PdCd4Au2 (P-4m2)

This crystal was modelled from PdAu6 (P4/mmm) by replacing 66.7% of the Au by Cu in an ordered pattern, then replacing Cu by Cd.

The geometry is from r2SCAN (VASP, 500 eV cutoff) under symmetry constraints. Values from PBEsol (VASP) and the machine-learned potential PET-MAD-S 1.6 follow a separate relaxation.

Computing times, on virtual CPUs of a shared Intel Xeon server
Method | k-points | One run
r2SCAN (VASP) | 10×10×5 | not given
r2SCAN (GPAW) | 10×10×5 | 3.8 min on 8 CPUs
PBEsol (VASP) | 10×10×5 | not given
rSCAN (VASP) | 10×10×5 | not given
TASK (VASP) | 10×10×5 | not given
PET-MAD-S 1.6 | n/a | under 1 s on 1 CPU
One run is the wall time to compute the 7-atom cell from scratch, at fixed geometry with those k-points, plus any analysis of its bands, orbitals and charges, which differs between methods.

The density of states is a broadened average over interpolated bands, and can be 20% or more from the value at the Fermi level itself.

Property | r2SCAN | PBEsol | PET-MAD-S 1.6
Formation energy (eV/atom) | −0.183 | −0.144 | −0.199
Volume per atom (Å³) | 20.03 | 19.43 | 19.86
Bulk modulus (GPa) | n/a | n/a | 85
Density of states within 0.4 eV of E_F (states/eV per atom) | 0.32 | 0.33 | n/a

It has no band gap in r2SCAN.

At 0 K, PET-MAD-S 1.6 finds no imaginary vibration in a supercell of 28 atoms.

The crystal is tetragonal (P-4m2). Its primitive cell in extended XYZ format, in Å:
7
Lattice="0 -4.0444 0 4.0444 0 0 0 0 8.572" pbc="T T T"
Pd 0 0 0
Cd 0 0 4.286
Cd 2.022 -2.022 0
Cd 0 -2.022 2.173
Cd 2.022 0 6.399
Au 0 -2.022 6.368
Au 2.022 0 2.204